Relaxed structures: Sc2AsSb

The As and Sb atoms of Sc2AsSb were arranged in different patterns on the sites that they share. All patterns used one cell of 16 atoms with 8 of these sites, and the atoms and the lattice relaxed.

Sc2AsSb (Imma), relaxed in PBEsol (VASP):
{"group": "Imma", "cell": {"a": 7.921, "b": 11.234, "c": 7.97}, "sites": [["As", "4a", 0, 0, 0], ["As", "4d", 0.25, 0.25, 0.75], ["Sb", "4b", 0, 0, 0.5], ["Sb", "4c", 0.25, 0.25, 0.25], ["Sc", "4e", 0, 0.25, 0.515], ["Sc", "4e", 0, 0.25, 0.9863], ["Sc", "8g", 0.25, 0.0072, 0.75]]}

Sc2AsSb (Fd-3m), relaxed in PBEsol (VASP):
{"group": "Fd-3m", "origin": 2, "cell": {"a": 11.221}, "sites": [["As", "16c", 0, 0, 0], ["Sb", "16d", 0, 0, 0.5], ["Sc", "32e", 0.0071, 0.0071, 0.2429]]}
